Relaxed structures: Pb5S3Te2

In Pb5S3Te2, every Pb atom was replaced by Ge or Sn. Each began in the structure of Pb5S3Te2, and the atoms and the lattice relaxed within its symmetry.

Pb5S3Te2 (C2/m), relaxed in PBEsol (our DFT code):
{"group": "C2/m", "cell": {"a": 14.271, "b": 4.32, "c": 10.649, "beta": 119.44}, "sites": [["Pb", "2c", 0, 0, 0.5], ["Pb", "4i", 0.0801, 0.5, 0.892], ["Pb", "4i", 0.1945, 0, 0.3122], ["S", "2a", 0, 0, 0], ["S", "4i", 0.1034, 0.5, 0.4153], ["Te", "4i", 0.2067, 0, 0.8088]]}

Pb5S3Te2 (C2/m), relaxed in AM05 (VASP):
{"group": "C2/m", "cell": {"a": 14.312, "b": 4.327, "c": 10.672, "beta": 119.44}, "sites": [["Pb", "2c", 0, 0, 0.5], ["Pb", "4i", 0.0803, 0.5, 0.8926], ["Pb", "4i", 0.1951, 0, 0.3127], ["S", "2a", 0, 0, 0], ["S", "4i", 0.1034, 0.5, 0.415], ["Te", "4i", 0.2064, 0, 0.8086]]}

Pb5S3Te2 (C2/m), relaxed in optB88-vdW (CP2K):
{"group": "C2/m", "cell": {"a": 14.674, "b": 4.429, "c": 10.927, "beta": 119.44}, "sites": [["Pb", "2c", 0, 0, 0.5], ["Pb", "4i", 0.0815, 0.5, 0.894], ["Pb", "4i", 0.1962, 0, 0.3136], ["S", "2a", 0, 0, 0], ["S", "4i", 0.103, 0.5, 0.414], ["Te", "4i", 0.2061, 0, 0.8073]]}

Ge5S3Te2 (C2/m), unstable to distortion according to a learned potential, relaxed in PBEsol (our DFT code):
{"group": "C2/m", "cell": {"a": 12.912, "b": 3.942, "c": 9.792, "beta": 119.31}, "sites": [["Ge", "2c", 0, 0, 0.5], ["Ge", "4i", 0.0811, 0.5, 0.9001], ["Ge", "4i", 0.201, 0, 0.3198], ["S", "2a", 0, 0, 0], ["S", "4i", 0.1053, 0.5, 0.4205], ["Te", "4i", 0.2051, 0, 0.8076]]}

Ge5S3Te2 (C2/m), unstable to distortion according to a learned potential, relaxed in optB88-vdW (CP2K):
{"group": "C2/m", "cell": {"a": 13.352, "b": 4.064, "c": 10.162, "beta": 119.3}, "sites": [["Ge", "2c", 0, 0, 0.5], ["Ge", "4i", 0.0826, 0.5, 0.9051], ["Ge", "4i", 0.2044, 0, 0.3234], ["S", "2a", 0, 0, 0], ["S", "4i", 0.1071, 0.5, 0.4239], ["Te", "4i", 0.2048, 0, 0.8067]]}

Sn5S3Te2 (C2/m), relaxed in PBEsol (our DFT code):
{"group": "C2/m", "cell": {"a": 13.763, "b": 4.215, "c": 10.465, "beta": 119.42}, "sites": [["S", "2a", 0, 0, 0], ["S", "4i", 0.1057, 0.5, 0.4216], ["Sn", "2c", 0, 0, 0.5], ["Sn", "4i", 0.0796, 0.5, 0.8946], ["Sn", "4i", 0.1948, 0, 0.3141], ["Te", "4i", 0.2069, 0, 0.8094]]}

Sn5S3Te2 (C2/m), relaxed in AM05 (VASP):
{"group": "C2/m", "cell": {"a": 13.786, "b": 4.218, "c": 10.484, "beta": 119.4}, "sites": [["S", "2a", 0, 0, 0], ["S", "4i", 0.1059, 0.5, 0.4217], ["Sn", "2c", 0, 0, 0.5], ["Sn", "4i", 0.0798, 0.5, 0.8955], ["Sn", "4i", 0.1955, 0, 0.3149], ["Te", "4i", 0.2066, 0, 0.8093]]}

Sn5S3Te2 (C2/m), relaxed in optB88-vdW (CP2K):
{"group": "C2/m", "cell": {"a": 14.301, "b": 4.343, "c": 10.822, "beta": 119.43}, "sites": [["S", "2a", 0, 0, 0], ["S", "4i", 0.1066, 0.5, 0.4223], ["Sn", "2c", 0, 0, 0.5], ["Sn", "4i", 0.0822, 0.5, 0.8992], ["Sn", "4i", 0.1984, 0, 0.3173], ["Te", "4i", 0.2062, 0, 0.8082]]}

Sn5S3Te2 (C2/m), held on the lattice of Pb5S3Te2, relaxed in r2SCAN (our DFT code):
{"group": "C2/m", "cell": {"a": 14.45, "b": 4.374, "c": 10.816, "beta": 119.43}, "sites": [["S", "2a", 0, 0, 0], ["S", "4i", 0.1096, 0.5, 0.4309], ["Sn", "2c", 0, 0, 0.5], ["Sn", "4i", 0.0855, 0.5, 0.9123], ["Sn", "4i", 0.2073, 0, 0.3246], ["Te", "4i", 0.2053, 0, 0.8074]]}

Sn5S3Te2 (C2/m), held on the lattice of Pb5S3Te2, relaxed in PBEsol (our DFT code):
{"group": "C2/m", "cell": {"a": 14.27, "b": 4.32, "c": 10.65, "beta": 119.44}, "sites": [["S", "2a", 0, 0, 0], ["S", "4i", 0.1066, 0.5, 0.422], ["Sn", "2c", 0, 0, 0.5], ["Sn", "4i", 0.0821, 0.5, 0.9017], ["Sn", "4i", 0.2013, 0, 0.3198], ["Te", "4i", 0.2055, 0, 0.8081]]}

Sn5S3Te2 (C2/m), held on the lattice of Pb5S3Te2, relaxed in optB88-vdW (CP2K):
{"group": "C2/m", "cell": {"a": 14.674, "b": 4.429, "c": 10.926, "beta": 119.44}, "sites": [["S", "2a", 0, 0, 0], ["S", "4i", 0.1075, 0.5, 0.4238], ["Sn", "2c", 0, 0, 0.5], ["Sn", "4i", 0.0831, 0.5, 0.9035], ["Sn", "4i", 0.2029, 0, 0.3208], ["Te", "4i", 0.2057, 0, 0.8079]]}
